Relaxed structures: InGaBP3

One point defect at a time was put into InGaBP3: Ga-on-P antisite (next to 2 B); In-on-Ga antisite; In interstitial. The perfect cell has 30 atoms. Its lattice was held, and the atoms relaxed.

A neutral Ga-on-P antisite (next to 2 B) in InGaBP3 (Imm2), 30-atom cell, relaxed in r2SCAN (doubtful: the result may have an error that comes from the set-up or the analysis):
30
Lattice="7.3676 -3.6823 0 3.6838 7.3646 0 -5.5257 -1.8412 8.2858" pbc="T T T"
Ga 0 0 0.137
Ga 3.703 -0.001 0.186
Ga 7.389 0.018 0.227
Ga 3.663 3.665 0.227
Ga 7.348 3.683 0.186
P 7.378 -1.887 1.591
P 3.684 -1.841 1.636
P 3.702 1.784 1.627
P 7.35 1.898 1.627
P 3.673 5.569 1.591
B 1.854 1.677 2.643
B 1.83 5.688 2.643
B 1.794 -1.856 2.695
B 5.573 -1.826 2.695
B 5.526 1.841 2.706
Ga 1.842 3.682 3.4
P 1.876 -0.068 3.729
P -1.876 0.068 3.729
P 5.729 0.008 3.754
P 5.323 3.674 3.754
In 3.58 -3.656 5.386
In 0 0 5.408
In 3.788 -0.027 5.386
In 0.262 3.69 5.553
In 3.422 3.675 5.553
P -3.667 -1.775 7.088
P 0.032 -1.815 7.117
P 3.684 -1.841 7.092
P -0.032 1.815 7.117
P 3.667 1.775 7.088

A neutral Ga-on-P antisite (next to 2 B) in InGaBP3 (Imm2), 30-atom cell, relaxed in PBEsol (doubtful: the result may have an error that comes from the set-up or the analysis):
30
Lattice="7.3205 -3.6605 0 3.6602 7.321 0 -5.4904 -1.8303 8.2558" pbc="T T T"
Ga 0 0 0.134
Ga 3.682 -0.004 0.186
Ga 7.347 0.021 0.241
Ga 3.633 3.64 0.241
Ga 7.299 3.664 0.186
P 3.66 -1.83 1.649
P 0.014 1.781 1.602
P 3.677 1.767 1.64
P 7.304 1.894 1.64
P 3.646 5.54 1.602
B 1.841 1.648 2.632
B 1.819 5.673 2.632
B 1.783 -1.854 2.688
B 5.537 -1.807 2.688
B 5.49 1.83 2.702
Ga 1.83 3.661 3.358
P 1.866 -0.079 3.71
P 5.705 0.011 3.726
P -1.866 0.079 3.71
P 5.275 3.649 3.726
In 3.545 -3.63 5.356
In 0 0 5.39
In 3.775 -0.03 5.356
In 0.273 3.668 5.523
In 3.387 3.653 5.523
P -3.642 -1.76 7.054
P 0.04 -1.808 7.091
P 3.66 -1.83 7.065
P -0.04 1.808 7.091
P 3.642 1.76 7.054

A neutral In-on-Ga antisite in InGaBP3 (Imm2), 30-atom cell, relaxed in r2SCAN:
30
Lattice="7.3676 -3.6823 0 3.6838 7.3646 0 -5.5257 -1.8412 8.2858" pbc="T T T"
In 7.368 0 0.112
Ga -0.026 -0.034 0.211
Ga 3.641 0.012 0.195
Ga 3.726 3.67 0.195
Ga 7.394 3.717 0.211
P 3.685 -1.816 1.633
P 3.684 1.841 1.629
P 3.682 5.499 1.633
P -0.013 1.765 1.677
P 7.381 1.917 1.677
B 1.842 -1.841 2.695
B 5.515 -1.846 2.698
B 1.831 1.817 2.7
B 5.537 1.866 2.7
B 1.853 5.528 2.698
P -1.842 0 3.729
P 1.85 -0.01 3.741
P 5.546 0.024 3.724
P 1.821 3.658 3.724
P 5.517 3.692 3.741
In 3.691 -3.732 5.396
In 3.71 0.032 5.392
In -0.007 0.05 5.396
In 0 3.682 5.437
In 3.658 3.651 5.392
P -0.152 -1.835 6.967
P 3.836 -1.848 6.967
P -3.73 -1.843 7.106
P 0.046 1.843 7.106
P 3.684 1.841 7.092

A neutral In-on-Ga antisite in InGaBP3 (Imm2), 30-atom cell, relaxed in PBEsol:
30
Lattice="7.3205 -3.6605 0 3.6602 7.321 0 -5.4904 -1.8303 8.2558" pbc="T T T"
In 7.32 0 0.112
Ga -0.028 -0.034 0.218
Ga 3.618 0.013 0.201
Ga 3.702 3.648 0.201
Ga 7.348 3.695 0.218
P 3.661 -1.804 1.644
P 3.66 1.83 1.641
P 3.66 5.465 1.644
P -0.013 1.758 1.686
P 7.334 1.903 1.686
B 1.83 -1.83 2.687
B 5.477 -1.831 2.691
B 1.821 1.807 2.691
B 5.5 1.853 2.691
B 1.843 5.492 2.691
P -1.83 0 3.7
P 1.838 -0.009 3.713
P 5.511 0.023 3.697
P 1.809 3.637 3.697
P 5.482 3.669 3.713
In 3.668 -3.715 5.369
In 3.686 0.033 5.366
In -0.008 0.054 5.369
In 3.635 3.627 5.366
In 0 3.661 5.412
P -0.154 -1.822 6.937
P 3.814 -1.838 6.937
P -3.708 -1.833 7.079
P 0.047 1.833 7.079
P 3.66 1.83 7.064

A neutral In interstitial in InGaBP3 (Imm2), 30-atom cell, relaxed in r2SCAN:
31
Lattice="7.3676 -3.6823 0 3.6838 7.3646 0 -5.5257 -1.8412 8.2858" pbc="T T T"
Ga 3.604 7.207 0.008
In 3.544 -0.004 0.103
Ga 7.405 3.547 0.099
Ga 7.572 -0.089 0.203
P 3.746 5.387 1.449
P 7.159 -2.039 1.484
P 3.641 -2.026 1.561
P 7.64 1.769 1.591
Ga 4.165 1.976 1.617
B 1.823 -2.212 2.523
B 5.439 -1.911 2.571
B 1.253 1.11 2.628
B 5.96 1.68 2.645
B 2.022 5.694 2.574
P 2.547 2.252 3.294
P 1.72 -0.526 3.531
P 5.636 -0.11 3.581
P -1.776 0.068 3.64
P 5.592 3.455 3.608
P 2.02 4.261 3.908
In 3.629 0.108 5.06
In 3.719 -3.619 5.279
In 0.043 3.622 5.298
In 0.034 -0.097 5.374
In 3.935 3.737 5.484
P -3.858 -1.832 6.838
P 3.693 -1.748 6.87
P 3.629 1.747 6.92
P 0.089 1.807 6.956
P 0.171 -1.826 7.152
Ga -1.857 1.752 8.2

A neutral In interstitial in InGaBP3 (Imm2), 30-atom cell, relaxed in PBEsol:
31
Lattice="7.3205 -3.6605 0 3.6602 7.321 0 -5.4904 -1.8303 8.2558" pbc="T T T"
Ga 3.573 7.151 0.008
In 3.458 0.006 0.13
Ga 7.355 3.519 0.106
Ga 7.528 -0.092 0.209
P 7.109 -2.03 1.477
P 3.732 5.337 1.451
P 3.615 -2.018 1.568
P 7.619 1.756 1.602
Ga 4.162 1.977 1.617
B 1.815 -2.228 2.51
B 5.403 -1.893 2.556
B 1.254 1.09 2.596
B 5.954 1.659 2.649
B 2.037 5.668 2.566
P 2.548 2.23 3.295
P 1.697 -0.544 3.507
P 5.613 -0.115 3.55
P -1.75 0.075 3.617
P 5.541 3.411 3.59
P 2.027 4.247 3.907
In 3.601 0.142 4.996
In 3.697 -3.577 5.244
In 0.054 3.592 5.272
In 0.04 -0.106 5.362
In 3.928 3.742 5.498
P -3.854 -1.811 6.789
P 3.643 -1.701 6.819
P 3.596 1.731 6.886
P 0.081 1.795 6.938
P 0.135 -1.797 7.176
Ga -1.875 1.73 8.154
